Crystal record: Cd2HgMgTe4 (Pmm2)

This crystal was built from Cd2HgZnS4 (Pmm2; itself made from CdZnSe2 by substitution) by replacing Zn by Mg, then replacing S by Te.

HSE06: hybrid DFT (our DFT code), gave the structure
G0W0@PBEsol: many-body GW (VASP), at the HSE06 geometry
r2SCAN: meta-GGA DFT (our DFT code), relaxed for itself

Computing times, on virtual CPUs of a shared Intel Xeon server
Method | k-points | One run
HSE06 (our DFT code) | 6×3×4 | 2.1 min on 4 CPUs
r2SCAN (our DFT code) | 6×3×4 | 3.2 min on 1 CPU
MS-B86bl (VASP) | 6×3×4 | not given
r2SCAN+D3(BJ)+SOC (our DFT code) | 6×3×4 | 2.3 min on 4 CPUs
HISS (our DFT code) | 4×2×3 | 2.2 min on 2 CPUs
G0W0@PBEsol (VASP) | 4×2×3 | not given
evGW0@r2SCAN (VASP) | 3×2×2 | not given
One run is the wall time to compute the 8-atom cell from scratch, at fixed geometry with those k-points, plus any analysis of its bands, orbitals and charges, which differs between methods. Semilocal runs correct the energies, forces and stresses of HISS (our DFT code) for a coarse k-mesh, and a single run's time leaves them out.

The G0W0@PBEsol gap is rough, as its basis and k-mesh aren't fully converged. Spin-orbit coupling is left out of the properties listed below, though the crystal holds Hg and Te.

data_Cd2HgMgTe4
_symmetry_space_group_name_H-M 'Pmm2'
_symmetry_Int_Tables_number 25
_cell_length_a 4.631
_cell_length_b 9.237
_cell_length_c 6.533
_cell_angle_alpha 90
_cell_angle_beta 90
_cell_angle_gamma 90
loop_
_atom_site_label
_atom_site_fract_x
_atom_site_fract_y
_atom_site_fract_z
Te1 0.5 0.2466 0.252
Te2 0 0 0.743
Te3 0 0.5 0.7511
Mg1 0.5 0 0.5022
Cd1 0 0.2484 0.0003
Hg1 0.5 0.5 0.4992

Method | Band gap (eV) | Formation energy (eV/atom) | Volume per atom (Å³) | Harmonic-mean electron mass (m_e)
HSE06 | 1.40 | −0.627 | 34.93 | n/a
G0W0@PBEsol | 1.25 | n/a | n/a | n/a
r2SCAN | 1.05 | −0.593 | 34.93 | 0.100

In HSE06 the gap is direct. The self-consistent evGW0@r2SCAN in the program VASP gives a band gap of 1.63 eV. Local-orbital PBEsol in the program SIESTA disagrees on the formation energy, giving −0.363 eV/atom. PBEsol in our DFT code disagrees on the band gap, giving 0.60 eV.

At 0 K, HSE06 finds no imaginary vibration at the zone centre, though PBEsol in our DFT code finds a vibration that is very soft or unstable.